Relaxed structures from a DFT study of Zr on Hf's site in HfS2 (P-3m1)

They can include metastable forms and reference structures, such as a clean host or a free molecule. Learned potentials proposed many of the starting structures, and made any amorphous part.

A periodic cell (Hf17S36Zr), relaxed in r2SCAN+rVV10:
54
Lattice="10.8913 0 0 5.4457 9.4321 0 0 0 11.7602" pbc="T T T"
Zr 0.005 0.001 0.004
Hf 3.638 0.003 0.002
Hf 5.452 3.143 0.004
Hf 9.079 3.147 0.001
Hf 3.638 6.283 0
S 3.635 2.099 1.432
S 7.265 2.095 1.429
S 10.897 2.12 1.436
S 5.451 5.244 1.429
S 9.082 5.239 1.427
S 12.709 5.24 1.428
S 7.287 8.374 1.437
S 10.895 8.379 1.429
S 14.505 8.373 1.435
S 1.817 1.048 4.452
S 5.446 1.048 4.452
S 9.077 1.049 4.452
S 3.632 4.193 4.452
S 7.261 4.193 4.452
S 10.892 4.193 4.452
S 5.447 7.336 4.452
S 9.077 7.337 4.451
S 12.707 7.337 4.452
Hf 0.001 -0.001 5.881
Hf 7.261 0 5.881
Hf 1.816 3.145 5.88
Hf 5.447 3.144 5.88
Hf 9.076 3.145 5.881
Hf 3.63 6.288 5.88
Hf 7.263 6.289 5.88
Hf 10.891 6.289 5.88
Hf 9.077 9.431 5.88
S 3.631 2.095 7.308
S 7.262 2.095 7.309
S 10.892 2.096 7.309
S 5.447 5.24 7.308
S 9.077 5.24 7.309
S 12.706 5.24 7.309
S 7.262 8.384 7.309
S 10.892 8.383 7.309
S 14.522 8.384 7.309
S 1.84 1.06 10.325
S 5.449 1.054 10.331
S 9.061 1.058 10.325
S 3.636 4.192 10.33
S 7.267 4.191 10.331
S 10.896 4.19 10.33
S 5.449 7.316 10.325
S 9.083 7.34 10.328
S 12.711 7.334 10.328
Hf 1.822 3.148 11.757
Hf 7.272 6.287 11.756
Hf 10.901 6.289 11.757
Hf 12.708 9.428 11.756

A periodic cell (Hf17S36Zr, charge +2), relaxed in r2SCAN+rVV10:
54
Lattice="10.8913 0 0 5.4457 9.4321 0 0 0 11.7602" pbc="T T T"
Hf 7.324 6.275 0.041
Hf 10.918 6.268 0.042
Hf 9.114 9.392 0.018
Hf 5.506 3.119 0.081
S 7.214 8.417 1.294
S 3.563 2.088 1.437
S 9.111 5.178 1.446
S 12.801 5.197 1.405
S 5.428 5.302 1.442
S 10.956 8.385 1.446
S 10.405 1.467 1.548
S 7.206 2.126 1.483
S 14.783 9.091 1.537
S 3.626 4.197 4.446
S 1.805 1.045 4.459
S 5.447 1.045 4.463
S 9.053 1.062 4.526
S 7.266 4.196 4.463
S 10.879 4.187 4.455
S 5.442 7.349 4.458
S 9.071 7.341 4.451
S 12.709 7.354 4.455
Hf 3.628 0.004 5.891
Hf 7.242 0 5.935
Hf 10.888 0.004 5.913
Hf 5.443 3.149 5.88
Hf 12.706 3.149 5.884
Hf 9.069 3.159 5.933
Hf 7.26 6.294 5.889
Hf 10.889 6.292 5.885
Hf 14.519 6.29 5.885
S 3.629 2.103 7.325
S 7.238 2.111 7.347
S 10.902 2.108 7.341
S 5.441 5.241 7.325
S 12.701 5.244 7.328
S 9.077 5.261 7.344
S 7.264 8.384 7.337
S 10.874 8.376 7.346
S 14.518 8.372 7.343
S 1.977 1.13 10.21
S 8.984 1.099 10.181
S 3.677 4.188 10.234
S 5.459 7.161 10.213
S 5.451 1.103 10.334
S 7.229 4.166 10.338
S 9.147 7.299 10.341
S 10.906 4.099 10.418
S 12.785 7.371 10.412
Zr 5.53 9.393 11.263
Hf 1.998 3.193 11.64
Hf 7.224 0.062 11.714
Hf 9.006 3.124 11.718
Hf 3.691 6.154 11.657

A periodic cell (Hf35S72Zr), relaxed in r2SCAN+rVV10:
108
Lattice="10.8913 -6.2881 -5.8801 0 12.5762 -5.8801 10.8913 6.2881 5.8801" pbc="T T T"
S 10.894 -2.094 -7.313
S 9.079 1.049 -7.314
S 12.711 1.049 -7.315
S 7.265 4.192 -7.314
S 10.895 4.192 -7.313
S 14.526 4.192 -7.314
S 5.449 7.335 -7.315
S 9.08 7.336 -7.314
S 12.71 7.336 -7.313
S 16.34 7.334 -7.315
S 3.636 10.479 -7.313
S 7.265 10.48 -7.315
S 10.895 10.48 -7.314
S 14.525 10.48 -7.314
S 18.155 10.479 -7.314
Hf 9.075 -3.137 -5.881
Hf 7.264 0.001 -5.881
Hf 10.895 0.002 -5.882
Hf 5.449 3.144 -5.881
Hf 9.079 3.143 -5.882
Hf 12.711 3.144 -5.882
Hf 3.635 6.287 -5.881
Hf 7.264 6.288 -5.882
Hf 10.895 6.288 -5.881
Hf 14.526 6.288 -5.882
Hf 1.823 9.424 -5.882
Hf 5.452 9.431 -5.883
Hf 9.079 9.432 -5.882
Hf 12.71 9.433 -5.882
Hf 16.339 9.431 -5.883
S 10.895 -4.166 -4.444
S 9.079 -1.042 -4.448
S 12.711 -1.041 -4.448
S 7.264 2.097 -4.449
S 10.895 2.097 -4.449
S 14.526 2.097 -4.449
S 5.45 5.239 -4.449
S 9.079 5.24 -4.45
S 12.71 5.24 -4.45
S 16.34 5.239 -4.449
S 3.639 8.381 -4.448
S 7.265 8.384 -4.449
S 10.895 8.385 -4.45
S 14.525 8.384 -4.45
S 18.151 8.38 -4.449
S 1.841 11.515 -4.444
S 5.455 11.526 -4.448
S 9.081 11.527 -4.448
S 12.709 11.528 -4.449
S 16.335 11.526 -4.449
S 19.947 11.515 -4.443
S 9.08 1.048 -1.433
S 12.709 1.048 -1.433
S 16.335 1.05 -1.434
S 1.841 1.06 -1.437
S 5.455 1.05 -1.434
S 19.948 1.061 -1.439
S 3.639 4.196 -1.433
S 7.265 4.192 -1.433
S 10.894 4.191 -1.432
S 14.525 4.192 -1.432
S 18.151 4.196 -1.434
S 5.45 7.336 -1.433
S 9.079 7.336 -1.432
S 12.71 7.336 -1.432
S 16.34 7.337 -1.433
S 7.264 10.479 -1.434
S 10.895 10.48 -1.433
S 14.525 10.479 -1.433
S 9.079 13.618 -1.434
S 12.711 13.617 -1.434
S 10.894 16.742 -1.438
Zr 0.002 0 0.001
Hf 3.643 0.001 0
Hf 7.266 0 -0.001
Hf 10.894 0 -0.001
Hf 14.524 0 -0.001
Hf 18.148 0 -0.002
Hf 5.452 3.145 0.001
Hf 9.079 3.143 0
Hf 12.71 3.144 0
Hf 16.34 3.144 0.001
Hf 1.823 3.152 -0.001
Hf 3.635 6.29 -0.001
Hf 7.264 6.288 0
Hf 10.894 6.288 -0.001
Hf 14.526 6.288 0
Hf 5.449 9.432 -0.001
Hf 9.079 9.432 0
Hf 12.71 9.432 0
Hf 7.264 12.574 -0.001
Hf 10.895 12.574 0.001
Hf 9.077 15.713 -0.001
S 3.636 2.098 1.432
S 7.266 2.095 1.433
S 10.895 2.096 1.432
S 14.524 2.096 1.432
S 18.154 2.096 1.433
S 5.449 5.241 1.433
S 9.08 5.24 1.432
S 12.71 5.241 1.431
S 16.34 5.241 1.432
S 7.264 8.384 1.432
S 10.895 8.384 1.431
S 14.525 8.384 1.431
S 9.079 11.528 1.432
S 12.711 11.527 1.433
S 10.895 14.67 1.432

A periodic cell (Hf17S36Zr), relaxed in HSE06:
54
Lattice="10.8913 0 0 5.4457 9.4321 0 0 0 11.7602" pbc="T T T"
Zr 0.004 0 0.003
Hf 3.634 0 0
Hf 5.452 3.14 0.005
Hf 9.081 3.145 0
Hf 3.639 6.289 0
S 3.635 2.094 1.434
S 7.267 2.096 1.435
S 10.897 2.1 1.434
S 5.45 5.24 1.433
S 9.078 5.241 1.43
S 12.71 5.241 1.428
S 7.27 8.382 1.433
S 10.899 8.386 1.429
S 14.522 8.383 1.435
S 1.815 1.048 4.446
S 5.448 1.049 4.448
S 9.077 1.048 4.446
S 3.63 4.193 4.448
S 7.262 4.191 4.449
S 10.893 4.191 4.448
S 5.446 7.338 4.447
S 12.709 7.337 4.449
S 9.076 7.337 4.451
Hf 0 0.001 5.88
Hf 3.631 0.004 5.88
Hf 7.263 0.001 5.88
Hf 1.817 3.143 5.88
Hf 5.445 3.145 5.88
Hf 9.078 3.142 5.88
Hf 3.633 6.288 5.88
Hf 7.259 6.287 5.88
Hf 10.894 6.287 5.881
S 3.631 2.098 7.314
S 7.261 2.097 7.312
S 10.893 2.096 7.314
S 5.445 5.239 7.314
S 9.076 5.239 7.311
S 12.709 5.238 7.312
S 7.261 8.385 7.311
S 10.892 8.385 7.311
S 14.523 8.384 7.313
S 1.823 1.048 10.327
S 5.451 1.048 10.329
S 9.079 1.05 10.325
S 3.638 4.193 10.331
S 7.265 4.192 10.329
S 10.896 4.191 10.327
S 5.45 7.334 10.325
S 9.077 7.337 10.326
S 12.711 7.34 10.326
Hf 7.27 0.002 11.758
Hf 1.821 3.143 11.758
Hf 7.266 6.288 11.757
Hf 10.897 6.29 11.757

A periodic cell (Hf17S36Zr, charge +2), relaxed in HSE06:
54
Lattice="10.8913 0 0 5.4457 9.4321 0 0 0 11.7602" pbc="T T T"
Hf 7.323 6.279 0.044
Hf 10.923 6.265 0.047
Hf 9.113 9.39 0.023
Hf 5.51 3.12 0.087
S 7.195 8.428 1.286
S 3.568 2.09 1.437
S 9.111 5.177 1.445
S 12.808 5.196 1.403
S 5.428 5.299 1.444
S 10.955 8.382 1.448
S 10.406 1.457 1.542
S 7.214 2.118 1.487
S 14.784 9.089 1.528
S 3.628 4.196 4.443
S 9.069 7.342 4.449
S 1.809 1.047 4.461
S 5.447 1.049 4.462
S 9.053 1.061 4.52
S 7.262 4.195 4.462
S 10.878 4.19 4.456
S 5.442 7.346 4.46
S 12.707 7.353 4.454
Hf 3.632 0.003 5.889
Hf 10.89 0.003 5.912
Hf 5.44 3.15 5.88
Hf 9.066 3.162 5.93
Hf 12.708 3.153 5.881
Hf 7.261 6.292 5.887
Hf 10.887 6.296 5.882
Hf 14.516 6.288 5.882
Hf 12.684 9.431 5.932
S 3.626 2.101 7.323
S 7.238 2.11 7.343
S 10.9 2.109 7.336
S 5.441 5.244 7.323
S 12.698 5.247 7.323
S 9.078 5.264 7.341
S 7.267 8.383 7.334
S 10.873 8.376 7.345
S 14.517 8.373 7.338
S 1.965 1.124 10.221
S 8.988 1.094 10.192
S 3.69 4.187 10.233
S 5.46 7.175 10.218
S 5.447 1.105 10.337
S 7.23 4.168 10.342
S 9.147 7.298 10.348
S 10.908 4.094 10.427
S 12.787 7.369 10.416
Zr 5.523 9.395 11.268
Hf 2.005 3.195 11.638
Hf 7.218 0.061 11.715
Hf 9.004 3.123 11.723
Hf 3.696 6.157 11.659

A periodic cell (Hf17S36Zr), relaxed in DD-RSH-CAM:
54
Lattice="10.8913 0 0 5.4457 9.4321 0 0 0 11.7602" pbc="T T T"
Zr 0.004 0 0.003
Hf 3.631 -0.001 0
Hf 5.453 3.141 0.005
Hf 9.082 3.144 0
Hf 3.641 6.291 0
S 3.635 2.094 1.438
S 7.268 2.096 1.44
S 10.896 2.094 1.438
S 5.45 5.242 1.438
S 9.077 5.241 1.434
S 12.711 5.24 1.432
S 7.264 8.384 1.438
S 10.899 8.386 1.432
S 14.528 8.386 1.44
S 1.815 1.048 4.442
S 5.447 1.05 4.444
S 9.077 1.048 4.442
S 3.63 4.192 4.443
S 7.262 4.191 4.443
S 10.893 4.191 4.443
S 5.446 7.338 4.443
S 9.076 7.336 4.446
S 12.709 7.336 4.444
Hf 0 0.001 5.88
Hf 3.631 0.003 5.88
Hf 7.263 0.001 5.88
Hf 1.816 3.144 5.88
Hf 5.446 3.146 5.88
Hf 9.078 3.143 5.88
Hf 3.633 6.287 5.881
Hf 7.259 6.286 5.88
Hf 10.893 6.287 5.88
S 3.631 2.098 7.317
S 7.261 2.097 7.316
S 10.893 2.096 7.318
S 5.446 5.239 7.319
S 9.076 5.239 7.316
S 12.709 5.239 7.317
S 7.261 8.384 7.316
S 10.892 8.384 7.315
S 14.523 8.384 7.317
S 1.817 1.045 10.323
S 5.451 1.048 10.327
S 9.085 1.048 10.321
S 3.637 4.193 10.328
S 7.266 4.193 10.325
S 10.896 4.191 10.321
S 5.45 7.34 10.321
S 9.077 7.337 10.321
S 12.711 7.339 10.322
Hf 7.273 0.002 11.758
Hf 1.819 3.141 11.758
Hf 7.265 6.289 11.757
Hf 10.896 6.289 11.757

A periodic cell (Hf17S36Zr, charge +2), relaxed in DD-RSH-CAM:
54
Lattice="10.8913 0 0 5.4457 9.4321 0 0 0 11.7602" pbc="T T T"
Hf 7.322 6.28 0.045
Hf 10.923 6.265 0.047
Hf 9.111 9.391 0.023
Hf 5.51 3.119 0.091
S 7.191 8.431 1.288
S 3.565 2.089 1.442
S 9.111 5.176 1.448
S 12.808 5.196 1.405
S 5.427 5.301 1.448
S 10.408 1.453 1.542
S 7.217 2.116 1.491
S 10.956 8.383 1.45
S 14.788 9.09 1.529
S 3.628 4.196 4.439
S 9.069 7.342 4.446
S 1.808 1.046 4.457
S 5.448 1.049 4.459
S 9.054 1.06 4.516
S 7.262 4.194 4.46
S 10.878 4.19 4.454
S 5.441 7.347 4.455
S 12.707 7.354 4.451
Hf 3.631 0.004 5.889
Hf 10.89 0.003 5.912
Hf 5.44 3.15 5.881
Hf 9.067 3.16 5.932
Hf 12.708 3.152 5.881
Hf 7.26 6.293 5.887
Hf 10.887 6.296 5.881
Hf 14.517 6.288 5.882
Hf 12.685 9.431 5.933
S 3.626 2.101 7.327
S 7.238 2.11 7.348
S 10.902 2.108 7.341
S 5.441 5.245 7.326
S 12.699 5.246 7.325
S 9.078 5.264 7.343
S 7.267 8.383 7.337
S 10.873 8.377 7.348
S 14.518 8.373 7.341
S 1.961 1.121 10.215
S 8.993 1.091 10.188
S 3.691 4.188 10.232
S 5.461 7.178 10.214
S 5.447 1.107 10.335
S 7.229 4.167 10.341
S 9.146 7.298 10.346
S 10.907 4.096 10.42
S 12.785 7.369 10.409
Zr 5.524 9.395 11.267
Hf 2.003 3.193 11.636
Hf 7.219 0.059 11.714
Hf 9.006 3.122 11.723
Hf 3.696 6.161 11.658
